Relaxed structures: AlB3N4

In AlB3N4, every Al atom was replaced by Sc or In. Each began in the structure of AlB3N4, and the atoms and the lattice relaxed within its symmetry.

ScB3N4 (Imm2), unstable to distortion according to a learned potential, relaxed in r2SCAN+D3(BJ):
{"group": "Imm2", "cell": {"a": 2.647, "b": 12.568, "c": 5.08}, "sites": [["B", "2b", 0, 0.5, 0.9614], ["B", "4d", 0, 0.2506, 0.0307], ["N", "2a", 0, 0, 0.578], ["N", "2b", 0, 0.5, 0.693], ["N", "4d", 0, 0.2538, 0.3784], ["Sc", "2a", 0, 0, 0.9494]]}

InB3N4 (Imm2), unstable to distortion according to a learned potential, relaxed in r2SCAN+D3(BJ):
{"group": "Imm2", "cell": {"a": 2.677, "b": 13.36, "c": 5.104}, "sites": [["B", "2b", 0, 0.5, 0.9789], ["B", "4d", 0, 0.2505, 0.0118], ["In", "2a", 0, 0, 0.9606], ["N", "2a", 0, 0, 0.5931], ["N", "2b", 0, 0.5, 0.7191], ["N", "4d", 0, 0.2515, 0.3624]]}

ScB3N4 (Imm2), held on the lattice of AlB3N4, relaxed in r2SCAN+D3(BJ):
{"group": "Imm2", "cell": {"a": 2.629, "b": 13.439, "c": 4.685}, "sites": [["B", "2b", 0, 0.5, 0.184], ["B", "4d", 0, 0.2504, 0.8241], ["N", "2a", 0, 0, 0.7846], ["N", "2b", 0, 0.5, 0.9043], ["N", "4d", 0, 0.2471, 0.158], ["Sc", "2a", 0, 0, 0.163]]}
